Tetragonal YSc4InN6 from first principles

YSc4InN6 was derived from YSc4AlN6 (P4mm; itself made from ScN by substitution) by replacing Al by In.

PBEsol: plane-wave DFT (VASP), gave the structure
HSE03: hybrid DFT (VASP), at the PBEsol geometry
MACE-MPA-0: machine-learned potential, relaxed for itself
r2SCAN: meta-GGA DFT (VASP), at the PBEsol geometry

Computing times, on virtual CPUs of a shared server
Method | k-points | One run
PBEsol (VASP) | 10×10×2 | 2.6 min on 4 CPUs
r2SCAN (VASP) | 10×10×2 | 9 min on 4 CPUs
HSE03 (VASP) | 5×5×1 | 14 min on 6 CPUs
MACE-MPA-0 | n/a | under 1 s on 1 CPU
One run is the wall time to compute the 12-atom cell from scratch, at fixed geometry with those k-points, plus any analysis of its bands, orbitals and charges, which differs between methods.

Band gap (eV): PBEsol gives 0.08, HSE03 gives 0.93, r2SCAN gives 0.52
Formation energy (eV/atom): PBEsol gives −1.642, MACE-MPA-0 gives −1.507
Volume per atom (Å³): PBEsol gives 12.01, MACE-MPA-0 gives 12.41
Bulk modulus (GPa): MACE-MPA-0 gives 172

The PBEsol gap is so narrow that the bands may be crossed or inverted.

At 0 K, MACE-MPA-0 finds no imaginary vibration in a supercell of 48 atoms.

{"space_group": "P4mm (No. 99)", "abc_angstrom": [3.233, 3.233, 13.781], "angles": [90, 90, 90], "sites": [["N", "1a", 0, 0, 0.1655], ["N", "1b", 0.5, 0.5, 0.3236], ["N", "1a", 0, 0, 0.4923], ["N", "1b", 0.5, 0.5, 0.6806], ["N", "1a", 0, 0, 0.8447], ["N", "1b", 0.5, 0.5, 0.0044], ["In", "1b", 0.5, 0.5, 0.49], ["Sc", "1a", 0, 0, 0.0021], ["Sc", "1b", 0.5, 0.5, 0.1626], ["Sc", "1a", 0, 0, 0.3234], ["Sc", "1b", 0.5, 0.5, 0.8422], ["Y", "1a", 0, 0, 0.6686]]}

Y has 6 N at 2.29 to 2.43 Å; Sc has 6 N at 2.17 to 2.33 Å; In has 6 N at 2.29 to 2.63 Å.